Relaxed structures: BaAgAuF6

Shear strain was applied to BaAgAuF6 between [001] and [010]. The strain is the decrease of the right angle between them, in hundredths of a radian. Indices refer to the conventional cell of the ordered crystal (C2). Only the atoms relaxed in the strained cells.

BaAgAuF6 (C2), relaxed in PBEsol (our DFT code):
{"group": "C2", "cell": {"a": 8.062, "b": 5.787, "c": 7.688, "beta": 121.04}, "sites": [["Ag", "2a", 0, 0.9998, 0], ["Au", "2a", 0, 0.5032, 0], ["Ba", "2b", 0, 0.7055, 0.5], ["F", "4c", 0.1329, 0.9892, 0.3195], ["F", "4c", 0.162, 0.5082, 0.8792], ["F", "4c", 0.222, 0.5051, 0.2732]]}

BaAgAuF6 (C2), relaxed in LDA (VASP):
{"group": "C2", "cell": {"a": 7.907, "b": 5.566, "c": 7.526, "beta": 120.87}, "sites": [["Ag", "2a", 0, 0.0016, 0], ["Au", "2a", 0, 0.5032, 0], ["Ba", "2b", 0, 0.6926, 0.5], ["F", "4c", 0.1221, 0.9938, 0.3184], ["F", "4c", 0.1804, 0.5098, 0.8918], ["F", "4c", 0.2116, 0.5045, 0.2877]]}

BaAgAuF6 (C2), relaxed in vdW-DF3-opt1 (Quantum ESPRESSO):
{"group": "C2", "cell": {"a": 8.047, "b": 5.693, "c": 7.688, "beta": 120.8}, "sites": [["Ag", "2b", 0, 0.0026, 0.5], ["Au", "2b", 0, 0.5047, 0.5], ["Ba", "2a", 0, 0.6926, 0], ["F", "4c", 0.1225, 0.9954, 0.8181], ["F", "4c", 0.1759, 0.5101, 0.3892], ["F", "4c", 0.2148, 0.5071, 0.7823]]}

BaAgAuF6 (C2), relaxed in r2SCAN+D3(BJ)-ATM (our DFT code):
{"group": "C2", "cell": {"a": 8.02, "b": 5.735, "c": 7.714, "beta": 120.18}, "sites": [["Ag", "2a", 0, 0.0015, 0], ["Au", "2a", 0, 0.5036, 0], ["Ba", "2b", 0, 0.7002, 0.5], ["F", "4c", 0.1326, 0.9915, 0.3211], ["F", "4c", 0.1615, 0.5068, 0.8784], ["F", "4c", 0.221, 0.5059, 0.2678]]}

BaAgAuF6 (C2), relaxed in HSE06 (our DFT code):
{"group": "C2", "cell": {"a": 8.161, "b": 6.089, "c": 7.795, "beta": 120.61}, "sites": [["Ag", "2a", 0, 0.006, 0], ["Au", "2a", 0, 0.4997, 0], ["Ba", "2b", 0, 0.7815, 0.5], ["F", "4c", 0.0158, 0.4982, 0.7644], ["F", "4c", 0.1671, 0.0155, 0.3216], ["F", "4c", 0.2284, 0.9988, 0.8418]]}

BaAgAuF6 (C2), relaxed in revPBE0 (VASP):
{"group": "C2", "cell": {"a": 8.556, "b": 6.371, "c": 7.654, "beta": 118.61}, "sites": [["Ag", "2b", 0, 0.9994, 0.5], ["Au", "2b", 0, 0.4923, 0.5], ["Ba", "2a", 0, 0.7906, 0], ["F", "4c", 0.0358, 0.4946, 0.2704], ["F", "4c", 0.1419, 0.9984, 0.8179], ["F", "4c", 0.2459, 0.9902, 0.3305]]}

BaAgAuF6 (C2), relaxed in vdW-DF-C09 (SIESTA):
{"group": "C2", "cell": {"a": 8.013, "b": 5.632, "c": 7.657, "beta": 120.73}, "sites": [["Ag", "2b", 0, 0.0027, 0.5], ["Au", "2b", 0, 0.5038, 0.5], ["Ba", "2a", 0, 0.6791, 0], ["F", "4c", 0.1157, 0.0018, 0.8181], ["F", "4c", 0.1796, 0.5072, 0.3881], ["F", "4c", 0.216, 0.5108, 0.7867]]}

BaAgAuF6 (C2), +2.25% shear strain between [001] and [010], relaxed in r2SCAN (our DFT code):
9
Lattice="-2.0293 2.868 -3.4555 2.095 2.9142 3.4553 5.6435 -2.828 -3.5224" pbc="T T T"
F 4.106 0.078 -4.623
Ba 1.847 1.195 -3.474
F 3.795 2.859 -2.563
F 4.556 0.052 -1.973
F 1.213 2.974 -1.55
F 1.945 -0.01 -0.935
Ag 0.005 0.011 0.002
Au 0.066 2.916 0
F 1.673 2.97 1.094

BaAgAuF6 (C2), +2.25% shear strain between [001] and [010], relaxed in PBEsol (our DFT code):
9
Lattice="-2.0461 2.8702 -3.4537 2.1113 2.9165 3.4541 5.5765 -2.8302 -3.4538" pbc="T T T"
F 4.041 0.089 -4.575
Ba 1.805 1.214 -3.439
F 3.755 2.863 -2.526
F 4.459 0.059 -1.919
F 1.239 2.964 -1.531
F 1.921 -0.023 -0.908
Ag 0.009 0.003 0.003
Au 0.064 2.916 0.003
F 1.668 2.97 1.118

BaAgAuF6 (C2), +2.25% shear strain between [001] and [010], relaxed in vdW-DF3-opt1 (Quantum ESPRESSO):
9
Lattice="-2.0396 2.8244 -3.4475 2.1049 2.87 3.4477 5.5907 -2.785 -3.4664" pbc="T T T"
F 4.077 0.094 -4.678
Ba 1.816 1.113 -3.441
F 3.732 2.845 -2.599
F 4.376 0.062 -1.973
F 1.336 2.925 -1.492
F 1.953 0.006 -0.843
Ag 0.006 0.012 0.004
Au 0.065 2.871 0.002
F 1.653 2.919 1.202

BaAgAuF6 (C2), +2.25% shear strain between [001] and [010], relaxed in r2SCAN+D3(BJ)-ATM (our DFT code):
9
Lattice="-2.0199 2.8453 -3.4453 2.0854 2.8912 3.4449 5.6326 -2.8056 -3.5209" pbc="T T T"
F 4.099 0.074 -4.627
Ba 1.846 1.172 -3.468
F 3.78 2.844 -2.568
F 4.54 0.053 -1.976
F 1.22 2.954 -1.546
F 1.948 -0.002 -0.926
Ag 0.004 0.013 0.002
Au 0.067 2.893 0
F 1.669 2.943 1.099

BaAgAuF6 (C2), +2.25% shear strain between [001] and [010], relaxed in HSE06 (our DFT code):
9
Lattice="-2.1303 3.0239 -3.4605 2.1977 3.0727 3.4612 5.7404 -2.9817 -3.4194" pbc="T T T"
F 4.063 0.049 -4.196
Ba 1.825 1.359 -3.455
F 3.96 3.027 -2.34
F 5.03 0.068 -1.67
F 0.842 3.112 -1.731
F 1.9 -0.047 -1.062
Au 0.065 3.073 0.008
Ag 0.084 6.083 0
F 1.806 3.125 0.793

BaAgAuF6 (C2), +2.25% shear strain between [001] and [010], relaxed in vdW-DF-C09 (SIESTA):
9
Lattice="-2.0264 2.7939 -3.439 2.0913 2.839 3.4391 5.565 -2.755 -3.4643" pbc="T T T"
F 4.044 0.086 -4.706
Ag 5.565 -2.742 -3.461
Ba 1.807 1.027 -3.434
F 3.681 2.847 -2.645
F 4.32 0.075 -1.975
F 1.37 2.916 -1.49
F 1.97 0.046 -0.786
Au 0.068 2.835 0.001
F 1.67 2.862 1.225

BaAgAuF6 (C2), +4.5% shear strain between [001] and [010], relaxed in r2SCAN (our DFT code):
9
Lattice="-1.9966 2.8446 -3.4558 2.1278 2.9376 3.455 5.6107 -2.7649 -3.5221" pbc="T T T"
F 4.116 0.11 -4.629
Ag 5.596 -2.754 -3.522
Ba 1.861 1.216 -3.463
F 3.819 2.881 -2.554
F 4.565 0.068 -1.977
F 1.249 3.02 -1.555
F 1.935 0.032 -0.927
Au 0.107 2.916 -0.004
F 1.715 3.002 1.086

BaAgAuF6 (C2), +4.5% shear strain between [001] and [010], relaxed in PBEsol (our DFT code):
9
Lattice="-2.0136 2.8469 -3.4537 2.1439 2.9399 3.4541 5.544 -2.7671 -3.4538" pbc="T T T"
F 4.051 0.128 -4.583
Ba 1.82 1.234 -3.429
F 3.78 2.893 -2.522
F 4.461 0.084 -1.923
F 1.276 3.001 -1.532
F 1.913 0.013 -0.902
Ag 7.682 0.176 0.002
Au 0.103 2.916 0.001
F 1.708 2.996 1.114

BaAgAuF6 (C2), +4.5% shear strain between [001] and [010], relaxed in vdW-DF3-opt1 (Quantum ESPRESSO):
9
Lattice="-2.007 2.8014 -3.4476 2.1375 2.893 3.4476 5.5582 -2.7229 -3.4664" pbc="T T T"
F 4.09 0.137 -4.687
Ag 5.546 -2.71 -3.463
Ba 1.831 1.134 -3.429
F 3.755 2.873 -2.591
F 4.38 0.085 -1.977
F 1.372 2.963 -1.495
F 1.942 0.041 -0.836
Au 0.105 2.87 0
F 1.697 2.939 1.194

BaAgAuF6 (C2), +4.5% shear strain between [001] and [010], relaxed in r2SCAN+D3(BJ)-ATM (our DFT code):
9
Lattice="-1.9873 2.8221 -3.4456 2.1181 2.9144 3.4446 5.5999 -2.743 -3.5205" pbc="T T T"
F 4.11 0.105 -4.633
Ag 5.583 -2.73 -3.521
Ba 1.861 1.193 -3.457
F 3.803 2.865 -2.558
F 4.548 0.069 -1.981
F 1.256 3 -1.551
F 1.937 0.039 -0.917
Au 0.108 2.893 -0.005
F 1.712 2.974 1.091

BaAgAuF6 (C2), +4.5% shear strain between [001] and [010], relaxed in HSE06 (our DFT code):
9
Lattice="-2.0967 2.9993 -3.4604 2.2313 3.0973 3.4614 5.7067 -2.9153 -3.4196" pbc="T T T"
F 4.068 0.066 -4.187
Ba 1.82 1.379 -3.473
F 3.998 3.075 -2.331
F 5.043 0.098 -1.665
F 0.873 3.146 -1.731
F 1.898 -0.017 -1.063
Au 0.104 3.071 0.012
Ag 0.143 6.085 -0.006
F 1.845 3.171 0.791

BaAgAuF6 (C2), +4.5% shear strain between [001] and [010], relaxed in vdW-DF-C09 (SIESTA):
9
Lattice="-1.994 2.7712 -3.4391 2.1237 2.8618 3.439 5.5325 -2.6935 -3.4641" pbc="T T T"
F 4.058 0.126 -4.715
Ba 1.822 1.048 -3.421
F 3.703 2.87 -2.632
F 4.325 0.093 -1.978
F 1.403 2.958 -1.496
F 1.958 0.086 -0.778
Ag 7.634 0.182 -0.023
Au 0.109 2.835 -0.002
F 1.718 2.884 1.213

BaAgAuF6 (C2), +6.75% shear strain between [001] and [010], relaxed in r2SCAN (our DFT code):
9
Lattice="-1.9638 2.8213 -3.4561 2.1605 2.961 3.4547 5.5779 -2.7019 -3.5218" pbc="T T T"
F 4.126 0.14 -4.634
Ba 1.876 1.238 -3.453
F 3.843 2.905 -2.545
F 4.573 0.086 -1.981
F 1.283 3.063 -1.559
F 1.926 0.073 -0.92
Ag 7.705 0.271 -0.069
Au 0.148 2.916 -0.007
F 1.756 3.034 1.079

BaAgAuF6 (C2), +6.75% shear strain between [001] and [010], relaxed in PBEsol (our DFT code):
9
Lattice="-1.981 2.8235 -3.4537 2.1764 2.9633 3.4541 5.5114 -2.704 -3.4538" pbc="T T T"
F 4.061 0.166 -4.589
Ba 1.835 1.254 -3.42
F 3.805 2.923 -2.517
F 4.466 0.111 -1.926
F 1.31 3.036 -1.534
F 1.904 0.047 -0.898
Ag 7.667 0.263 0.001
Au 0.142 2.916 0
F 1.749 3.021 1.108

BaAgAuF6 (C2), +6.75% shear strain between [001] and [010], relaxed in LDA (VASP):
9
Lattice="-1.9355 2.7162 -3.3927 2.1268 2.8507 3.3928 5.3979 -2.6013 -3.4005" pbc="T T T"
F 4.009 0.189 -4.647
Ba 1.798 1.138 -3.355
F 3.686 2.822 -2.543
F 4.222 0.088 -1.972
F 1.432 2.932 -1.442
F 1.892 0.085 -0.804
Ag 7.496 0.263 -0.005
Au 0.141 2.805 -0.001
F 1.703 2.895 1.201

BaAgAuF6 (C2), +6.75% shear strain between [001] and [010], relaxed in vdW-DF3-opt1 (Quantum ESPRESSO):
9
Lattice="-1.9745 2.7784 -3.4477 2.1701 2.916 3.4475 5.5256 -2.6608 -3.4663" pbc="T T T"
F 4.102 0.179 -4.695
Ba 1.846 1.154 -3.417
F 3.779 2.903 -2.583
F 4.384 0.11 -1.982
F 1.406 2.998 -1.497
F 1.931 0.075 -0.83
Ag 7.666 0.268 -0.016
Au 0.145 2.87 -0.002
F 1.74 2.96 1.186

BaAgAuF6 (C2), +6.75% shear strain between [001] and [010], relaxed in r2SCAN+D3(BJ)-ATM (our DFT code):
9
Lattice="-1.9546 2.7989 -3.4459 2.1508 2.9375 3.4443 5.5672 -2.6805 -3.5202" pbc="T T T"
F 4.12 0.137 -4.638
Ba 1.875 1.215 -3.447
F 3.827 2.889 -2.549
F 4.557 0.087 -1.985
F 1.29 3.043 -1.555
F 1.926 0.08 -0.91
Ag 7.681 0.27 -0.078
Au 0.149 2.892 -0.009
F 1.754 3.005 1.082

BaAgAuF6 (C2), +6.75% shear strain between [001] and [010], relaxed in HSE06 (our DFT code):
9
Lattice="-2.0631 2.9746 -3.4602 2.2649 3.122 3.4616 5.6731 -2.8488 -3.4198" pbc="T T T"
F 4.073 0.08 -4.175
Ba 1.817 1.398 -3.487
F 4.037 3.126 -2.323
F 5.063 0.127 -1.655
F 0.898 3.179 -1.732
F 1.893 0.016 -1.067
Au 0.142 3.069 0.015
F 1.885 3.215 0.785
Ag 2.263 3.114 3.447

BaAgAuF6 (C2), +6.75% shear strain between [001] and [010], relaxed in revPBE0 (VASP):
9
Lattice="-2.2801 3.1085 -3.553 2.4914 3.2625 3.5614 5.8187 -2.977 -3.2469" pbc="T T T"
F 4.117 0.177 -3.85
Ba 1.681 1.385 -3.524
Au 5.917 0.239 -3.18
F 4.364 3.387 -2.139
F 0.761 3.235 -1.743
F 5.266 0.183 -1.372
F 1.938 -0.038 -1.18
Ag 0.12 -0.016 -0.048
F 1.911 3.31 0.727

BaAgAuF6 (C2), +6.75% shear strain between [001] and [010], relaxed in vdW-DF-C09 (SIESTA):
9
Lattice="-1.9615 2.7484 -3.4392 2.1561 2.8845 3.4389 5.5001 -2.6321 -3.464" pbc="T T T"
F 4.074 0.171 -4.728
Ba 1.835 1.069 -3.409
F 3.726 2.891 -2.622
F 4.324 0.107 -1.988
F 1.44 2.999 -1.496
F 1.946 0.129 -0.766
Ag 7.615 0.267 -0.025
Au 0.15 2.834 -0.004
F 1.763 2.906 1.206
